Computed properties of CaMgPt6O8 (Pm-3)

This crystal was built from CaPt3O4 (Pm-3n) by replacing 50% of the Ca by Sr in an ordered pattern, then replacing Sr by Mg.

We optimised the atoms and lattice with plane-wave PBE in Quantum ESPRESSO, keeping the symmetry. For comparison we relaxed it with the machine-learned potential MACE-MPA-0 and PBEsol (VASP).

Computing times, on virtual CPUs of a shared server
Method | k-points | One run
PBE (Quantum ESPRESSO) | 5×5×5 | 2.1 min on 4 CPUs
PBEsol (VASP) | 5×5×5 | not given
r2SCAN (VASP) | 5×5×5 | not given
MACE-MPA-0 | n/a | under 1 s on 1 CPU
One run is the wall time to compute the 16-atom cell from scratch, at fixed geometry with those k-points, plus any analysis of its bands, orbitals and charges, which differs between methods.

The density of states is a broadened average over interpolated bands, and can be 20% or more from the value at the Fermi level itself.

Method | Formation energy (eV/atom) | Volume per atom (Å³) | Bulk modulus (GPa) | Density of states within 0.4 eV of E_F (states/eV per atom)
PBE | −0.920 | 12.31 | n/a | 0.21
MACE-MPA-0 | −1.078 | 12.26 | 179 | n/a
PBEsol | −1.027 | 11.84 | n/a | 0.20

It has no band gap in PBE, and the states at the Fermi level are mainly Pt d.

At 0 K, MACE-MPA-0 finds no imaginary vibration at the zone centre.

{"space_group": "Pm-3 (No. 200)", "abc_angstrom": [5.818, 5.818, 5.818], "angles": [90, 90, 90], "sites": [["O", "8i", 0.2379, 0.2379, 0.2379], ["Mg", "1a", 0, 0, 0], ["Ca", "1b", 0.5, 0.5, 0.5], ["Pt", "6f", 0, 0.5, 0.248]]}